Orthorhombic TiNbRh6Tl4 from first principles

TiNbRh6Tl4 was built from TiRh3In2 (P4/mmm) by replacing 50% of the Ti by Nb in an ordered pattern, then rearranging the Nb and Ti atoms into a pattern of space group Cmmm, then replacing In by Tl.

We optimised the atoms and lattice with plane-wave r2SCAN in our DFT code, keeping the symmetry. For comparison we relaxed it with the hybrid HSE06 (our DFT code) and PBEsol (our DFT code).

Computing times, on virtual CPUs of a shared AMD EPYC server
Method | k-points | One run
r2SCAN (our DFT code) | 5×5×10 | 1.7 min on 1 CPU
r2SCAN (VASP) | 5×5×10 | not given
PBEsol (our DFT code) | 5×5×10 | 68 s on 1 CPU
r2SCAN+SOC (our DFT code) | 5×5×10 | 2.9 min on 4 CPUs
HISS+SOC (our DFT code) | 5×5×10 | 5.8 min on 16 CPUs
HSE06 (our DFT code) | 5×5×10 | 2 min on 12 CPUs
One run is the wall time to compute the 12-atom cell from scratch, at fixed geometry with those k-points, plus any analysis of its bands, orbitals and charges, which differs between methods.

HSE06 tends to make a metal's bands too wide and its moments too large, so a GGA is often nearer to measurement. The density of states is a broadened average over interpolated bands, and can be 20% or more from the value at the Fermi level itself.

Property | r2SCAN | HSE06 | PBEsol
Formation energy (eV/atom) | −0.202 | −0.360 | −0.166
Volume per atom (Å³) | 17.15 | 16.94 | 16.76
Bulk modulus (GPa) | n/a | n/a | 152
Density of states within 0.4 eV of E_F (states/eV per atom) | 0.62 | 0.39 | 0.68
Shear modulus (GPa) | n/a | n/a | 31
Debye temperature from elasticity (K) | n/a | n/a | 203

It has no band gap in r2SCAN. It has none in HISS+SOC or HSE06 either.

At 0 K, PBEsol finds no imaginary vibration at the zone centre.

The crystal is orthorhombic (Cmmm). Its primitive cell in JSON:
{"lattice_angstrom": [[0.0, 3.1513, 10.4053], [0.0, 3.1513, -10.4053], [-3.1389, 0.0, 0.0]], "species": ["Nb", "Ti", "Rh", "Rh", "Rh", "Rh", "Rh", "Rh", "Tl", "Tl", "Tl", "Tl"], "fractional": [[0.0, 0.0, 0.0], [0.5, 0.5, 0.0], [0.0, 0.5, 0.5], [0.5, 0.0, 0.5], [0.8155, 0.6772, 0.5], [0.3228, 0.1845, 0.5], [0.1845, 0.3228, 0.5], [0.6772, 0.8155, 0.5], [0.1635, 0.8365, 0.0], [0.6639, 0.3361, 0.0], [0.3361, 0.6639, 0.0], [0.8365, 0.1635, 0.0]]}